Nb8C3N3 (C222)

This crystal was derived from Mo4N3 (I4/mmm; itself made from Nb4N3 by substitution) by replacing Mo by Nb, then replacing 50% of the N by C in an ordered pattern.

VASP relaxed the cell in LDA, with PBE PAW potentials (C, N, Nb_sv), a 520 eV cutoff, Gaussian smearing of 0.1 eV. A copy was also relaxed with the machine-learned potential PET-OMAD-S.

Computing times, on virtual CPUs of a shared server
Method | k-points | One run
LDA (VASP) | 7×7×6 | 5.2 min on 2 CPUs
SCAN (VASP) | 7×7×6 | 4 min on 12 CPUs
PET-OMAD-S | n/a | under 1 s on 1 CPU
One run is the wall time to compute the 14-atom cell from scratch, at fixed geometry with those k-points, plus any analysis of its bands, orbitals and charges, which differs between methods.

The density of states is a broadened average over interpolated bands, and can be 20% or more from the value at the Fermi level itself. The formation energy's elemental references include diamond-cubic C.

data_Nb8C3N3
_symmetry_space_group_name_H-M 'C222'
_symmetry_Int_Tables_number 21
_cell_length_a 6.178
_cell_length_b 8.695
_cell_length_c 6.18
_cell_angle_alpha 90
_cell_angle_beta 90
_cell_angle_gamma 90
loop_
_atom_site_label
_atom_site_fract_x
_atom_site_fract_y
_atom_site_fract_z
N1 0 0.5 0
C1 0 0 0.5
C2 0 0 0
C3 0 0.5 0.5
N2 0.25 0.75 0.2497
Nb1 0 0.2501 0
Nb2 0 0.2507 0.5
Nb3 0.248 0.0081 0.7481

Method | Formation energy (eV/atom) | Volume per atom (Å³) | Bulk modulus (GPa) | Density of states within 0.4 eV of E_F (states/eV per atom)
LDA | −0.984 | 11.85 | n/a | 0.45
PET-OMAD-S | −0.914 | 12.01 | 253 | n/a

It has no band gap in LDA, and the states at the Fermi level are mainly Nb d.

At 0 K, PET-OMAD-S finds no imaginary vibration in a supercell of 56 atoms. Its LDA energy of mixing from Nb4N3 and Nb4C3 in the I4/mmm structure is +8 meV/atom.